NaLaTe2 (R-3m)

This crystal was derived from KLaTe2 (R-3m) by replacing K by Na.

Method
VASP relaxed the cell in PBEsol, with PBE PAW potentials (Na_pv, Te, La), a 450 eV cutoff, Gaussian smearing of 0.02 eV, at least 30 steps in each loop of a response to a field. That geometry also served for the hybrid HSE06@PBE (GPAW) and r2SCAN (GPAW). A copy was also relaxed with the machine-learned potential MACE-MPA-0+D3(BJ).

Computing times, on virtual CPUs of a shared Intel Xeon server
Method | k-points | One run
PBEsol (VASP) | 8×8×8 | not given
r2SCAN (GPAW) | 8×8×8 | 45 min on 2 CPUs
HSE06@PBE (GPAW) | 4×4×4 | 3.6 min on 2 CPUs
MACE-MPA-0+D3(BJ) | n/a | under 1 s on 1 CPU
One run is the wall time to compute the 4-atom cell from scratch, at fixed geometry with those k-points, plus any analysis of its bands, orbitals and charges, which differs between methods.

Spin-orbit coupling is left out of the properties listed below, though the crystal holds Te.

Structure
The crystal is trigonal, R-3m (No. 166, hexagonal axes), with a = 4.585 Å, c = 22.068 Å. Its sites are Na 3b (0, 0, 1/2); Te 6c (0, 0, 0.2523); La 3a (0, 0, 0). Na has 6 Te at 3.25 Å; La has 6 Te at 3.19 Å.

Stability
At 0 K, PBEsol finds no imaginary vibration at the zone centre.

Properties
Property | Method and value
Band gap (eV) | PBEsol gives 1.38, HSE06@PBE gives 2.03, r2SCAN gives 1.79
Formation energy (eV/atom) | PBEsol gives −1.361, MACE-MPA-0+D3(BJ) gives −1.403
Volume per atom (Å³) | PBEsol gives 33.48, MACE-MPA-0+D3(BJ) gives 33.02
Mean static permittivity | PBEsol gives 15.3
Bulk modulus (GPa) | PBEsol gives 29, MACE-MPA-0+D3(BJ) gives 28
Harmonic-mean electron mass (m_e) | PBEsol gives 0.464
Harmonic-mean hole mass (m_e) | PBEsol gives 0.79
Long-wavelength refractive index | PBEsol gives 2.73
Shear modulus (GPa) | PBEsol gives 16, MACE-MPA-0+D3(BJ) gives 18
Debye temperature from elasticity (K) | PBEsol gives 181, MACE-MPA-0+D3(BJ) gives 192

In PBEsol the gap is indirect; the valence edge is mainly Te p; the conduction edge is mainly La d.